Relaxed structures: Zr4Co7Ge6

In Zr4Co7Ge6, one Ge atom in 12 was replaced by Sn or Sb. All runs used one cell of 34 atoms, in which the atoms and the lattice relaxed.

Zr4Co7Ge6 (Im-3m), relaxed in r2SCAN+SOC:
{"group": "Im-3m", "cell": {"a": 7.826}, "sites": [["Co", "2a", 0, 0, 0], ["Co", "12d", 0, 0.25, 0.5], ["Ge", "12e", 0, 0, 0.32], ["Zr", "8c", 0.25, 0.25, 0.25]]}

Zr4Co7Ge6 (Im-3m), relaxed in HSEsol:
{"group": "Im-3m", "cell": {"a": 7.726}, "sites": [["Co", "2a", 0, 0, 0], ["Co", "12d", 0, 0.25, 0.5], ["Ge", "12e", 0, 0, 0.3199], ["Zr", "8c", 0.25, 0.25, 0.25]]}

Sn substituting for Ge in Zr4Co7Ge6 (Im-3m), 1 in 12, relaxed in r2SCAN:
{"group": "P4mm", "cell": {"a": 7.868, "c": 7.856}, "sites": [["Co", "1a", 0, 0, 0.9745], ["Co", "1b", 0.5, 0.5, 0.4903], ["Co", "2c", 0, 0.5, 0.2514], ["Co", "2c", 0, 0.5, 0.753], ["Co", "4e", 0, 0.255, 0.5017], ["Co", "4f", 0.2495, 0.5, 0.9975], ["Ge", "1a", 0, 0, 0.67], ["Ge", "1b", 0.5, 0.5, 0.1698], ["Ge", "1b", 0.5, 0.5, 0.8143], ["Ge", "4e", 0, 0.3199, 0.0041], ["Ge", "4f", 0.1795, 0.5, 0.5056], ["Sn", "1a", 0, 0, 0.3007], ["Zr", "4d", 0.2457, 0.2457, 0.7539], ["Zr", "4d", 0.261, 0.261, 0.2551]]}

Sn substituting for Ge in Zr4Co7Ge6 (Im-3m), 1 in 12, relaxed in PBEsol:
{"group": "P4mm", "cell": {"a": 7.822, "c": 7.816}, "sites": [["Co", "1a", 0, 0, 0.9735], ["Co", "1b", 0.5, 0.5, 0.4896], ["Co", "2c", 0, 0.5, 0.2518], ["Co", "2c", 0, 0.5, 0.7532], ["Co", "4e", 0, 0.255, 0.5014], ["Co", "4f", 0.2495, 0.5, 0.9972], ["Ge", "1a", 0, 0, 0.6699], ["Ge", "1b", 0.5, 0.5, 0.1703], ["Ge", "1b", 0.5, 0.5, 0.8124], ["Ge", "4e", 0, 0.3184, 0.0046], ["Ge", "4f", 0.1809, 0.5, 0.5061], ["Sn", "1a", 0, 0, 0.2989], ["Zr", "4d", 0.2454, 0.2454, 0.7541], ["Zr", "4d", 0.2612, 0.2612, 0.2555]]}

Sn substituting for Ge in Zr4Co7Ge6 (Im-3m), 1 in 12, relaxed in r2SCAN+SOC:
{"group": "P4mm", "cell": {"a": 7.867, "c": 7.857}, "sites": [["Co", "1a", 0, 0, 0.9745], ["Co", "1b", 0.5, 0.5, 0.4903], ["Co", "2c", 0, 0.5, 0.2514], ["Co", "2c", 0, 0.5, 0.7529], ["Co", "4e", 0, 0.255, 0.5018], ["Co", "4f", 0.2495, 0.5, 0.9975], ["Ge", "1a", 0, 0, 0.6701], ["Ge", "1b", 0.5, 0.5, 0.1697], ["Ge", "1b", 0.5, 0.5, 0.8144], ["Ge", "4e", 0, 0.3199, 0.004], ["Ge", "4f", 0.1795, 0.5, 0.5055], ["Sn", "1a", 0, 0, 0.3007], ["Zr", "4d", 0.2457, 0.2457, 0.7539], ["Zr", "4d", 0.2609, 0.2609, 0.2551]]}

Sn substituting for Ge in Zr4Co7Ge6 (Im-3m), 1 in 12, relaxed in HSEsol:
{"group": "P4mm", "cell": {"a": 7.775, "c": 7.74}, "sites": [["Co", "1a", 0, 0, 0.975], ["Co", "1b", 0.5, 0.5, 0.4901], ["Co", "2c", 0, 0.5, 0.2521], ["Co", "2c", 0, 0.5, 0.7531], ["Co", "4e", 0, 0.2559, 0.5014], ["Co", "4f", 0.2496, 0.5, 0.997], ["Ge", "1a", 0, 0, 0.6694], ["Ge", "1b", 0.5, 0.5, 0.1699], ["Ge", "1b", 0.5, 0.5, 0.8128], ["Ge", "4e", 0, 0.3199, 0.0046], ["Ge", "4f", 0.1796, 0.5, 0.5059], ["Sn", "1a", 0, 0, 0.3007], ["Zr", "4d", 0.2452, 0.2452, 0.7539], ["Zr", "4d", 0.2611, 0.2611, 0.2552]]}

Sn substituting for Ge in Zr4Co7Ge6 (Im-3m), 1 in 12, relaxed in HSE06:
{"group": "P4mm", "cell": {"a": 7.841, "c": 7.802}, "sites": [["Co", "1a", 0, 0, 0.9748], ["Co", "1b", 0.5, 0.5, 0.49], ["Co", "2c", 0, 0.5, 0.252], ["Co", "2c", 0, 0.5, 0.753], ["Co", "4e", 0, 0.256, 0.5014], ["Co", "4f", 0.2496, 0.5, 0.9969], ["Ge", "1a", 0, 0, 0.6692], ["Ge", "1b", 0.5, 0.5, 0.1697], ["Ge", "1b", 0.5, 0.5, 0.8127], ["Ge", "4e", 0, 0.3201, 0.0047], ["Ge", "4f", 0.1795, 0.5, 0.506], ["Sn", "1a", 0, 0, 0.3007], ["Zr", "4d", 0.245, 0.245, 0.754], ["Zr", "4d", 0.2614, 0.2614, 0.2553]]}

Sb substituting for Ge in Zr4Co7Ge6 (Im-3m), 1 in 12, relaxed in r2SCAN:
{"group": "P4mm", "cell": {"a": 7.87, "c": 7.855}, "sites": [["Co", "1a", 0, 0, 0.9832], ["Co", "1b", 0.5, 0.5, 0.4923], ["Co", "2c", 0, 0.5, 0.2512], ["Co", "2c", 0, 0.5, 0.7515], ["Co", "4e", 0, 0.2537, 0.503], ["Co", "4f", 0.2495, 0.5, 0.9969], ["Ge", "1a", 0, 0, 0.6773], ["Ge", "1b", 0.5, 0.5, 0.1709], ["Ge", "1b", 0.5, 0.5, 0.815], ["Ge", "4e", 0, 0.321, 0.0026], ["Ge", "4f", 0.1796, 0.5, 0.5039], ["Sb", "1a", 0, 0, 0.3064], ["Zr", "4d", 0.2475, 0.2475, 0.753], ["Zr", "4d", 0.2604, 0.2604, 0.253]]}

Sb substituting for Ge in Zr4Co7Ge6 (Im-3m), 1 in 12, relaxed in PBEsol:
{"group": "P4mm", "cell": {"a": 7.824, "c": 7.815}, "sites": [["Co", "1a", 0, 0, 0.9826], ["Co", "1b", 0.5, 0.5, 0.4917], ["Co", "2c", 0, 0.5, 0.2514], ["Co", "2c", 0, 0.5, 0.7517], ["Co", "4e", 0, 0.2537, 0.5027], ["Co", "4f", 0.2495, 0.5, 0.9968], ["Ge", "1a", 0, 0, 0.6774], ["Ge", "1b", 0.5, 0.5, 0.1717], ["Ge", "1b", 0.5, 0.5, 0.8133], ["Ge", "4e", 0, 0.3196, 0.0029], ["Ge", "4f", 0.181, 0.5, 0.5042], ["Sb", "1a", 0, 0, 0.305], ["Zr", "4d", 0.2473, 0.2473, 0.7531], ["Zr", "4d", 0.2603, 0.2603, 0.2532]]}

Sb substituting for Ge in Zr4Co7Ge6 (Im-3m), 1 in 12, relaxed in HSEsol:
{"group": "P4mm", "cell": {"a": 7.779, "c": 7.735}, "sites": [["Co", "1a", 0, 0, 0.9851], ["Co", "1b", 0.5, 0.5, 0.4928], ["Co", "2c", 0, 0.5, 0.2529], ["Co", "2c", 0, 0.5, 0.7509], ["Co", "4e", 0, 0.2558, 0.5026], ["Co", "4f", 0.2503, 0.5, 0.9962], ["Ge", "1a", 0, 0, 0.6772], ["Ge", "1b", 0.5, 0.5, 0.1716], ["Ge", "1b", 0.5, 0.5, 0.8132], ["Ge", "4e", 0, 0.3216, 0.003], ["Ge", "4f", 0.1803, 0.5, 0.504], ["Sb", "1a", 0, 0, 0.3073], ["Zr", "4d", 0.2473, 0.2473, 0.7526], ["Zr", "4d", 0.2605, 0.2605, 0.253]]}

Sb substituting for Ge in Zr4Co7Ge6 (Im-3m), 1 in 12, relaxed in HSE06:
{"group": "P4mm", "cell": {"a": 7.846, "c": 7.793}, "sites": [["Co", "1a", 0, 0, 0.9851], ["Co", "1b", 0.5, 0.5, 0.4925], ["Co", "2c", 0, 0.5, 0.253], ["Co", "2c", 0, 0.5, 0.7507], ["Co", "4e", 0, 0.2562, 0.5025], ["Co", "4f", 0.2504, 0.5, 0.996], ["Ge", "1a", 0, 0, 0.6769], ["Ge", "1b", 0.5, 0.5, 0.1715], ["Ge", "1b", 0.5, 0.5, 0.8128], ["Ge", "4e", 0, 0.3218, 0.0032], ["Ge", "4f", 0.1802, 0.5, 0.5041], ["Sb", "1a", 0, 0, 0.3074], ["Zr", "4d", 0.247, 0.247, 0.7527], ["Zr", "4d", 0.2607, 0.2607, 0.2531]]}
